Monoclinic Ga2ScAlO6 from first principles

Ga2ScAlO6 was built from Lu2ScAlO6 (C2/m; itself made from LaAlO3 by substitution) by replacing Lu by Ga.

How was it computed?
Our DFT code relaxed the cell in HSE06, with our DFT code's soft PAW datasets, plane waves to 420 eV, Gaussian smearing of 0.02 eV, and energies, forces and stresses corrected to twice the k-points along each axis by r2SCAN's change. That geometry also served for G0W0@HSE06 (VASP).

Computing times, on virtual CPUs of a shared Intel Xeon server
Method | k-points | One run
HSE06 (our DFT code) | 5×5×5 | 8.8 min on 2 CPUs
HSE06 (VASP) | 3×3×3 | not given
r2SCAN (our DFT code) | 6×6×6 | 2 min on 2 CPUs
SCAN (VASP) | 6×6×6 | not given
CAM-B3LYP (our DFT code) | 3×3×3 | 2.7 min on 2 CPUs
G0W0@HSE06 (VASP) | 3×3×3 | not given
evGW@r2SCAN (VASP) | 3×3×3 | not given
HSE06+BSE (VASP) | 5×5×5 | not given
One run is the wall time to compute the 10-atom cell from scratch, at fixed geometry with those k-points, plus any analysis of its bands, orbitals and charges, which differs between methods. Semilocal runs correct the energies, forces and stresses of HSE06 (our DFT code), HSE06 (VASP) and CAM-B3LYP (our DFT code) for a coarse k-mesh, and a single run's time leaves them out. The time of a method with +BSE in its name includes its semilocal bands and screening, but not the run whose gap it borrows.

A machine-learned potential finds that this structure, once disturbed, distorts and gains at least 23 meV per atom. The G0W0@HSE06 gap is rough, as its basis and k-mesh aren't fully converged.

Where are the atoms?
The crystal is monoclinic (C2/m). Its primitive cell in extended XYZ format, in Å:
10
Lattice="-2.672 -2.3136 3.8927 2.672 -2.3136 3.8927 0 4.8567 0.0035" pbc="T T T"
O 1.389 -0.996 4.615
O -1.389 -0.996 4.615
O -1.389 1.225 3.174
O 1.389 1.225 3.174
O 0 -3.188 5.913
O 0 3.417 1.875
Al 0 2.428 0.002
Sc 0 -2.314 3.893
Ga 0 -0.139 5.849
Ga 0 0.369 1.94

What is known of its stability?
At 0 K, PBEsol in our DFT code finds it unstable against strain.

What does the calculation predict?
Method | Band gap (eV) | Formation energy (eV/atom) | Volume per atom (Å³) | Harmonic-mean electron mass (m_e)
HSE06 | 3.61 | −2.522 | 10.11 | 0.369
G0W0@HSE06 | 4.31 | n/a | n/a | n/a

In HSE06 the gap is direct; the valence edge is mainly O p; the conduction edge is mainly Ga s and O s. evGW@r2SCAN tends to overestimate gaps. The self-consistent evGW@r2SCAN in the program VASP gives a band gap of 4.49 eV. CAM-B3LYP typically makes a semiconductor's gap 2.5 eV too wide. The hybrid CAM-B3LYP in our DFT code disagrees on the band gap, giving 6.86 eV. vdW-DF2 typically makes a semiconductor's gap 1.0 eV too narrow. VdW-DF2 in the program VASP disagrees on the band gap, giving 1.41 eV. Excitons were added by the Bethe-Salpeter equation (HSE06+BSE, in VASP), on r2SCAN bands moved rigidly to the gap of HSE06. The equation's k-mesh and limited bands can put its refractive index 5% off, or 10% near the absorption edge. HSE06's gap is often 1 to 3 eV too narrow in a wide-gap crystal, and about 1 eV in a thin film, which puts the excitons too low by as much, and an index up to 15% too high. In HSE06+BSE, the mean refractive index at 589 nm is 2.07.